Orthorhombic In4GaPAs4 from first principles

The starting structure is that of InAs (F-43m), with 1/5 of the In replaced by Ga and 1/5 of the As replaced by P in one ordered arrangement.

How was it computed?
Structure relaxed by PBEsol in the program VASP. Relaxed separately: the machine-learned potential SevenNet-0.

Computing times, on virtual CPUs of a shared server
Method | k-points | One run
PBEsol (VASP) | 6×6×6 | 3.5 min on 2 CPUs
SevenNet-0 | n/a | under 1 s on 1 CPU
One run is the wall time to compute the 10-atom cell from scratch, at fixed geometry with those k-points, plus any analysis of its bands, orbitals and charges, which differs between methods.

The formation energy's elemental references include orthorhombic P.

Where are the atoms?
The crystal is orthorhombic (Imm2). Its primitive cell in POSCAR format:
In4GaPAs4
1.0
0 -4.2199 0
-4.2079 0 0
2.104 -2.1099 -14.92
P Ga As In
1 1 4 4
Direct
0.9941 0.0059 0.0118
0.9526 0.5474 0.0947
0.4081 0.5919 0.1837
0.8037 0.1963 0.3927
0.1993 0.8007 0.6013
0.5951 0.4049 0.8098
0.3557 0.1443 0.2887
0.7514 0.7486 0.4972
0.147 0.353 0.7059
0.5429 0.9571 0.9142

Ga has 2 As at 2.49 and 2 P at 2.44 Å.

What is known of its stability?
At 0 K, PBEsol finds no imaginary vibration at the zone centre.

What does the calculation predict?
Property | Method and value
Formation energy (eV/atom) | PBEsol gives −0.204, SevenNet-0 gives −0.241
Volume per atom (Å³) | PBEsol gives 26.49, SevenNet-0 gives 27.64
Bulk modulus (GPa) | PBEsol gives 60, SevenNet-0 gives 47
Highest TO phonon at Γ (cm⁻¹) | PBEsol gives 310, SevenNet-0 gives 294

It has no band gap in PBEsol.